Relaxed structures: BaTiO3

Biaxial strain was applied to BaTiO3 in the (0001) plane. Positive strain is tensile. The atoms and the rest of the lattice relaxed, so that the only stress is the imposed one.

BaTiO3 (R3m), relaxed in r2SCAN+rVV10 (our DFT code):
{"group": "R3m", "cell": {"a": 5.655, "c": 6.954}, "sites": [["Ba", "3a", 0, 0, 0.0004], ["O", "9b", 0.0052, 0.5026, 0.0144], ["Ti", "3a", 0, 0, 0.4882]]}

BaTiO3 (R3m), +0.8% biaxial strain in the (0001) plane, relaxed in r2SCAN (our DFT code):
{"group": "R3m", "cell": {"a": 5.726, "c": 6.98}, "sites": [["Ba", "3a", 0, 0, 0.0013], ["O", "9b", 0.1705, 0.3411, 0.3171], ["Ti", "3a", 0, 0, 0.5155]]}

BaTiO3 (R3m), +0.8% biaxial strain in the (0001) plane, relaxed in PBEsol (our DFT code):
{"group": "R3m", "cell": {"a": 5.68, "c": 6.907}, "sites": [["Ba", "3a", 0, 0, 0.0005], ["O", "9b", 0.1694, 0.3388, 0.3184], ["Ti", "3a", 0, 0, 0.5124]]}

BaTiO3 (R3m), +0.8% biaxial strain in the (0001) plane, relaxed in r2SCAN+rVV10 (our DFT code):
{"group": "R3m", "cell": {"a": 5.701, "c": 6.938}, "sites": [["Ba", "3a", 0, 0, 0.0002], ["O", "9b", 0.1699, 0.3399, 0.3183], ["Ti", "3a", 0, 0, 0.5132]]}

BaTiO3 (R3m), +1.6% biaxial strain in the (0001) plane, relaxed in r2SCAN (our DFT code):
{"group": "R3m", "cell": {"a": 5.771, "c": 6.967}, "sites": [["Ba", "3a", 0, 0, 0.0019], ["O", "9b", 0.1713, 0.3425, 0.3165], ["Ti", "3a", 0, 0, 0.5168]]}

BaTiO3 (R3m), +1.6% biaxial strain in the (0001) plane, relaxed in PBEsol (our DFT code):
{"group": "R3m", "cell": {"a": 5.725, "c": 6.891}, "sites": [["Ba", "3a", 0, 0, 0.0011], ["O", "9b", 0.17, 0.3401, 0.3178], ["Ti", "3a", 0, 0, 0.5137]]}

BaTiO3 (R3m), +1.6% biaxial strain in the (0001) plane, relaxed in r2SCAN+rVV10 (our DFT code):
{"group": "R3m", "cell": {"a": 5.746, "c": 6.924}, "sites": [["Ba", "3a", 0, 0, 0.0008], ["O", "9b", 0.1706, 0.3413, 0.3176], ["Ti", "3a", 0, 0, 0.5147]]}

BaTiO3 (R3m), +2.4% biaxial strain in the (0001) plane, relaxed in r2SCAN (our DFT code):
{"group": "R3m", "cell": {"a": 5.816, "c": 6.956}, "sites": [["Ba", "3a", 0, 0, 0.0026], ["O", "9b", 0.172, 0.3441, 0.3158], ["Ti", "3a", 0, 0, 0.5181]]}

BaTiO3 (R3m), +2.4% biaxial strain in the (0001) plane, relaxed in PBEsol (our DFT code):
{"group": "R3m", "cell": {"a": 5.77, "c": 6.878}, "sites": [["Ba", "3a", 0, 0, 0.0019], ["O", "9b", 0.1708, 0.3416, 0.317], ["Ti", "3a", 0, 0, 0.5153]]}

BaTiO3 (R3m), +2.4% biaxial strain in the (0001) plane, relaxed in r2SCAN+rVV10 (our DFT code):
{"group": "R3m", "cell": {"a": 5.791, "c": 6.911}, "sites": [["Ba", "3a", 0, 0, 0.0015], ["O", "9b", 0.1714, 0.3428, 0.3169], ["Ti", "3a", 0, 0, 0.516]]}

BaTiO3 (R3m), +2.4% biaxial strain in the (0001) plane, other dimensions held, relaxed in r2SCAN (our DFT code):
{"group": "R3m", "cell": {"a": 5.816, "c": 6.994}, "sites": [["Ba", "3a", 0, 0, 0.003], ["O", "9b", 0.1721, 0.3443, 0.3155], ["Ti", "3a", 0, 0, 0.5188]]}

BaTiO3 (R3m), +2.4% biaxial strain in the (0001) plane, other dimensions held, relaxed in PBEsol (our DFT code):
{"group": "R3m", "cell": {"a": 5.77, "c": 6.925}, "sites": [["Ba", "3a", 0, 0, 0.0025], ["O", "9b", 0.1709, 0.3419, 0.3165], ["Ti", "3a", 0, 0, 0.5163]]}

BaTiO3 (R3m), +2.4% biaxial strain in the (0001) plane, other dimensions held, relaxed in PBEsol+U (VASP) (doubtful):
{"group": "R3m", "cell": {"a": 5.786, "c": 6.92}, "sites": [["Ba", "3a", 0, 0, 0.9969], ["O", "9b", 0.1682, 0.3363, 0.3231], ["Ti", "3a", 0, 0, 0.502]]}

BaTiO3 (R3m), +2.4% biaxial strain in the (0001) plane, other dimensions held, relaxed in r2SCAN+rVV10 (our DFT code):
{"group": "R3m", "cell": {"a": 5.791, "c": 6.953}, "sites": [["Ba", "3a", 0, 0, 0.0019], ["O", "9b", 0.1715, 0.343, 0.3165], ["Ti", "3a", 0, 0, 0.5169]]}
